Trigonal NbSiC2 from first principles

The starting structure is that of SiC (F-43m), with 1/2 of the Si replaced by Nb in one ordered arrangement.

Structure relaxed by PBEsol in a DFT program. Relaxed separately: the machine-learned potential PET-MAD-S 1.6 and r2SCAN.

Computing times, on virtual CPUs of a shared Intel Xeon (Granite Rapids) server
Method | k-points | One run
PBEsol | 13×13×13 | 50 s on 1 CPU
r2SCAN | 13×13×13 | 77 s on 1 CPU
PET-MAD-S 1.6 | n/a | under 1 s on 1 CPU
One run is the wall time to compute the 4-atom cell from scratch, at fixed geometry with those k-points, plus any analysis of its bands, orbitals and charges, which differs between methods.

The density of states is a broadened average over interpolated bands, and can be 20% or more from the value at the Fermi level itself. The formation energy's elemental references include diamond-cubic C. The Fermi velocity is from interpolated bands, which at times puts it 10 to 20% too low.

Formation energy (eV/atom): PBEsol gives 0.127, PET-MAD-S 1.6 gives −0.017, r2SCAN gives 0.024
Volume per atom (Å³): PBEsol gives 12.14, PET-MAD-S 1.6 gives 12.19, r2SCAN gives 12.30
Bulk modulus (GPa): PET-MAD-S 1.6 gives 198
Density of states at E_F (states/eV per atom): PBEsol gives 0.50, r2SCAN gives 0.47
Highest phonon at Γ (cm⁻¹): PBEsol gives 699, PET-MAD-S 1.6 gives 770, r2SCAN gives 710
Mean Fermi velocity (10⁵ m/s): PBEsol gives 3.4, r2SCAN gives 3.4

It has no band gap in PBEsol, and the states at the Fermi level are mainly Nb d.

At 0 K, PBEsol finds no imaginary vibration at the zone centre. In PBEsol it is unstable against its elements.

The crystal is trigonal (R3m). Its primitive cell in JSON:
{"lattice_angstrom": [[1.5924, 0.9194, 5.5302], [-1.5924, 0.9194, 5.5302], [0.0, -1.8387, 5.5302]], "species": ["C", "C", "Si", "Nb"], "fractional": [[0.9919, 0.9919, 0.9919], [0.5094, 0.5094, 0.5094], [0.6265, 0.6265, 0.6265], [0.1223, 0.1223, 0.1223]]}